Relaxed structures: In3Sn2

Films of In3Sn2 with (110) faces were cut to different thicknesses. Each has the bulk's composition, and bare surfaces. Indices refer to the conventional cell of the ordered crystal (C2/m). On the cubic axes of the simpler crystal in which In and Sn aren't told apart, (110) is of the type {511}. The in-plane lattice was held at the bulk's, and all atoms relaxed.

The (110) surface of In3Sn2 (C2/m), 4.6 Å film, relaxed in PBE (VASP):
5
Lattice="3.416 -0.055 0 -1.288 8.9869 0 0 0 16.6863" pbc="T T F"
In -0.005 4.811 7.03
Sn 0.293 7.876 7.06
In -0.021 1.301 8.343
Sn 1.793 3.659 9.626
In 2.091 6.724 9.656

The (110) surface of In3Sn2 (C2/m), 9.2 Å film, relaxed in PBE (VASP):
10
Lattice="3.416 -0.055 0 -1.288 8.9869 0 0 0 21.2949" pbc="T T F"
Sn -0.678 6.68 6.712
In 0.658 0.741 7.796
In 2.655 3.646 7.752
In 1.019 6.841 9.26
Sn 0.881 3.237 10.523
Sn 2.473 0.612 10.772
In 1.047 5.996 12.035
In 0.699 0.204 13.543
In 2.695 3.108 13.498
Sn -0.673 6.211 14.583

The (110) surface of In3Sn2 (C2/m), 13.8 Å film, relaxed in PBE (VASP):
15
Lattice="3.416 -0.055 0 -1.288 8.9869 0 0 0 25.9034" pbc="T T F"
In 0.101 3.997 7.503
Sn 0.141 7.113 7.547
In 3.225 0.882 7.562
Sn 1.724 2.855 10.142
In 1.804 5.939 10.073
Sn 0.254 8.792 10.231
In 0.107 5.682 12.907
In -0.042 2.603 12.952
In 1.938 8.456 12.997
Sn 1.791 5.346 15.672
Sn 1.609 2.296 15.761
In 0.24 8.198 15.83
In 0.108 4.269 18.342
In 3.231 1.154 18.401
Sn 1.903 7.025 18.356
